Crystal record: Sc5ZrIn4 (P4/mmm)

The starting structure is a calculated one from the Alexandria database (agm003647463).

Method
The geometry is from r2SCAN (our DFT code, 500 eV cutoff) under symmetry constraints. Single-point runs followed with the hybrid HSE06 (our DFT code). Values from PBEsol (our DFT code) and the machine-learned potential MACE-MPA-0 follow a separate relaxation.

Computing times, on virtual CPUs of a shared AMD EPYC server
Method | k-points | One run
r2SCAN (our DFT code) | 9×9×2 | 77 s on 1 CPU
r2SCAN (GPAW) | 9×9×2 | not given
PBEsol (our DFT code) | 9×9×2 | 39 s on 1 CPU
MS1 (VASP) | 9×9×2 | not given
r2SCAN+SOC (our DFT code) | 9×9×2 | 67 s on 2 CPUs
HSE06 (our DFT code) | 9×9×2 | 54 s on 6 CPUs
MACE-MPA-0 | n/a | under 1 s on 1 CPU
One run is the wall time to compute the 10-atom cell from scratch, at fixed geometry with those k-points, plus any analysis of its bands, orbitals and charges, which differs between methods.

HSE06 tends to make a metal's bands too wide and its moments too large, so a GGA is often nearer to measurement. The density of states is a broadened average over interpolated bands, and can be 20% or more from the value at the Fermi level itself.

Structure
The crystal is tetragonal (P4/mmm). Its primitive cell in JSON:
{"lattice_angstrom": [[3.346, 0.0, 0.0], [0.0, 3.346, 0.0], [0.0, 0.0, 20.223]], "species": ["Sc", "Sc", "Sc", "Sc", "Sc", "Zr", "In", "In", "In", "In"], "fractional": [[0.0, 0.0, 0.0], [0.0, 0.0, 0.1988], [0.0, 0.0, 0.8012], [0.0, 0.0, 0.3954], [0.0, 0.0, 0.6046], [0.5, 0.5, 0.5], [0.5, 0.5, 0.0994], [0.5, 0.5, 0.9006], [0.5, 0.5, 0.2972], [0.5, 0.5, 0.7028]]}

Stability
At 0 K, PBEsol finds no imaginary vibration at the zone centre.

Properties
Property | r2SCAN | HSE06 | PBEsol | MACE-MPA-0
Formation energy (eV/atom) | −0.450 | n/a | −0.412 | −0.363
Volume per atom (Å³) | 22.64 | n/a | 21.87 | 22.91
Bulk modulus (GPa) | n/a | n/a | 74 | 65
Density of states at E_F (states/eV per atom) | 0.76 | 0.61 | 0.87 | n/a
Highest phonon at Γ (cm⁻¹) | n/a | n/a | 218 | 182

It has no band gap in r2SCAN, and the states at the Fermi level are mainly Sc d. It has none in HSE06 either.